Relaxed structures: Pd9NiAg2

Biaxial strain was applied to Pd9NiAg2 in the (001) plane. Positive strain is tensile. The atoms and the rest of the lattice relaxed, so that the only stress is the imposed one.

Pd9NiAg2 (P4/mmm), spin-polarized, relaxed in r2SCAN (VASP) (doubtful):
{"group": "P4/mmm", "cell": {"a": 3.929, "c": 11.68}, "sites": [["Ag", "2g", 0, 0, 0.3289], ["Ni", "1a", 0, 0, 0], ["Pd", "1c", 0.5, 0.5, 0], ["Pd", "2e", 0, 0.5, 0.5], ["Pd", "2h", 0.5, 0.5, 0.3283], ["Pd", "4i", 0, 0.5, 0.1565]]}

Pd9NiAg2 (P4/mmm), -1% biaxial strain in the (001) plane, spin-polarized, relaxed in PBEsol (VASP):
{"group": "P4/mmm", "cell": {"a": 3.845, "c": 11.728}, "sites": [["Ag", "2g", 0, 0, 0.3292], ["Ni", "1a", 0, 0, 0], ["Pd", "1c", 0.5, 0.5, 0], ["Pd", "2e", 0, 0.5, 0.5], ["Pd", "2h", 0.5, 0.5, 0.3289], ["Pd", "4i", 0, 0.5, 0.1575]]}

Pd9NiAg2 (P4/mmm), -1% biaxial strain in the (001) plane, spin-polarized, relaxed in r2SCAN (VASP) (doubtful):
{"group": "P4/mmm", "cell": {"a": 3.89, "c": 11.848}, "sites": [["Ag", "2g", 0, 0, 0.329], ["Ni", "1a", 0, 0, 0], ["Pd", "1c", 0.5, 0.5, 0], ["Pd", "2e", 0, 0.5, 0.5], ["Pd", "2h", 0.5, 0.5, 0.3283], ["Pd", "4i", 0, 0.5, 0.1567]]}

Pd9NiAg2 (P4/mmm), -2% biaxial strain in the (001) plane, spin-polarized, relaxed in PBEsol (VASP):
{"group": "P4/mmm", "cell": {"a": 3.806, "c": 11.891}, "sites": [["Ag", "2g", 0, 0, 0.3293], ["Ni", "1a", 0, 0, 0], ["Pd", "1c", 0.5, 0.5, 0], ["Pd", "2e", 0, 0.5, 0.5], ["Pd", "2h", 0.5, 0.5, 0.329], ["Pd", "4i", 0, 0.5, 0.1577]]}

Pd9NiAg2 (P4/mmm), -2% biaxial strain in the (001) plane, spin-polarized, relaxed in r2SCAN (VASP) (doubtful):
{"group": "P4/mmm", "cell": {"a": 3.851, "c": 12.014}, "sites": [["Ag", "2g", 0, 0, 0.329], ["Ni", "1a", 0, 0, 0], ["Pd", "1c", 0.5, 0.5, 0], ["Pd", "2e", 0, 0.5, 0.5], ["Pd", "2h", 0.5, 0.5, 0.3284], ["Pd", "4i", 0, 0.5, 0.1569]]}

Pd9NiAg2 (P4/mmm), -3% biaxial strain in the (001) plane, spin-polarized, relaxed in PBEsol (VASP):
{"group": "P4/mmm", "cell": {"a": 3.768, "c": 12.051}, "sites": [["Ag", "2g", 0, 0, 0.3295], ["Ni", "1a", 0, 0, 0], ["Pd", "1c", 0.5, 0.5, 0], ["Pd", "2e", 0, 0.5, 0.5], ["Pd", "2h", 0.5, 0.5, 0.3291], ["Pd", "4i", 0, 0.5, 0.1579]]}

Pd9NiAg2 (P4/mmm), -3% biaxial strain in the (001) plane, spin-polarized, relaxed in r2SCAN (VASP) (doubtful):
{"group": "P4/mmm", "cell": {"a": 3.811, "c": 12.181}, "sites": [["Ag", "2g", 0, 0, 0.3291], ["Ni", "1a", 0, 0, 0], ["Pd", "1c", 0.5, 0.5, 0], ["Pd", "2e", 0, 0.5, 0.5], ["Pd", "2h", 0.5, 0.5, 0.3285], ["Pd", "4i", 0, 0.5, 0.157]]}

Pd9NiAg2 (P4/mmm), -3% biaxial strain in the (001) plane, other dimensions held, spin-polarized, relaxed in PBEsol (VASP):
{"group": "P4/mmm", "cell": {"a": 3.768, "c": 11.563}, "sites": [["Ag", "2g", 0, 0, 0.3294], ["Ni", "1a", 0, 0, 0], ["Pd", "1c", 0.5, 0.5, 0], ["Pd", "2e", 0, 0.5, 0.5], ["Pd", "2h", 0.5, 0.5, 0.3291], ["Pd", "4i", 0, 0.5, 0.1581]]}

Pd9NiAg2 (P4/mmm), -3% biaxial strain in the (001) plane, other dimensions held, spin-polarized, relaxed in r2SCAN (VASP) (doubtful):
{"group": "P4/mmm", "cell": {"a": 3.811, "c": 11.679}, "sites": [["Ag", "2g", 0, 0, 0.3291], ["Ni", "1a", 0, 0, 0], ["Pd", "1c", 0.5, 0.5, 0], ["Pd", "2e", 0, 0.5, 0.5], ["Pd", "2h", 0.5, 0.5, 0.3287], ["Pd", "4i", 0, 0.5, 0.1574]]}
